Relaxed structures: Pb2TiSnO6

In Pb2TiSnO6, one Pb atom in 8 (site 1 of 2) was replaced by In or Ba. All runs used one cell of 40 atoms, in which the atoms and the lattice relaxed.

Pb2TiSnO6 (P4mm), relaxed in PBE (VASP):
{"group": "P4mm", "cell": {"a": 3.876, "c": 9.797}, "sites": [["O", "1b", 0.5, 0.5, 0.0208], ["O", "1b", 0.5, 0.5, 0.4978], ["O", "2c", 0, 0.5, 0.2485], ["O", "2c", 0, 0.5, 0.7737], ["Pb", "1a", 0, 0, 0.4112], ["Pb", "1a", 0, 0, 0.9383], ["Sn", "1b", 0.5, 0.5, 0.6975], ["Ti", "1b", 0.5, 0.5, 0.1997]]}

In substituting for Pb (site 1 of 2) in Pb2TiSnO6 (P4mm), 1 in 8, relaxed in PBE (VASP):
40
Lattice="0 7.8111 -0.2094 -7.7433 0 0 3.8716 3.639 9.7738" pbc="T T T"
Pb -3.869 7.594 0.45
Pb -3.869 3.617 0.547
Pb 0.003 3.629 0.469
In 0.003 7.382 0.773
O 0.003 1.653 1.922
O -3.869 5.712 2.085
O -5.835 7.617 2.055
O -1.903 7.617 2.055
O -3.869 1.804 2.163
O -5.851 3.736 2.164
O -1.887 3.736 2.164
O 0.003 5.716 2.197
Sn -5.839 1.79 2.906
Sn -1.898 1.79 2.906
Sn -5.78 5.681 2.909
Sn -1.957 5.681 2.909
O -1.802 1.845 4.872
O 1.808 1.845 4.872
O -5.745 5.767 4.873
O -1.992 5.767 4.873
Pb -3.869 3.77 5.639
Pb -3.869 7.591 5.597
Pb 0.003 3.665 5.683
Pb 0.003 7.699 5.663
O -3.869 9.686 6.99
O -1.957 3.793 7.215
O 1.963 3.793 7.215
O -3.869 5.777 7.217
O 0.003 5.768 7.23
O -1.946 7.745 7.261
O 1.952 7.745 7.261
O 0.003 9.722 7.289
Ti -2.006 9.686 7.609
Ti 2.012 9.686 7.609
Ti -1.919 5.708 7.672
Ti 1.925 5.708 7.672
O -1.888 5.693 9.423
O 1.894 5.693 9.423
O -2.297 9.903 9.352
O 2.303 9.903 9.352

Ba substituting for Pb (site 1 of 2) in Pb2TiSnO6 (P4mm), 1 in 8, relaxed in PBE (VASP):
{"group": "I4mm", "cell": {"a": 7.779, "c": 19.554}, "sites": [["Ba", "2a", 0, 0, 0.0156], ["O", "8c", 0.248, 0.248, 0.7526], ["O", "8c", 0.2495, 0.2495, 0.988], ["O", "8d", 0, 0.2474, 0.614], ["O", "8d", 0, 0.2484, 0.8768], ["O", "8d", 0, 0.2495, 0.3741], ["O", "8d", 0, 0.2556, 0.1158], ["Pb", "2a", 0, 0, 0.293], ["Pb", "2a", 0, 0, 0.5328], ["Pb", "2a", 0, 0, 0.7934], ["Pb", "4b", 0, 0.5, 0.0346], ["Pb", "4b", 0, 0.5, 0.2939], ["Sn", "8c", 0.2493, 0.2493, 0.1523], ["Ti", "8c", 0.2484, 0.2484, 0.3984]]}
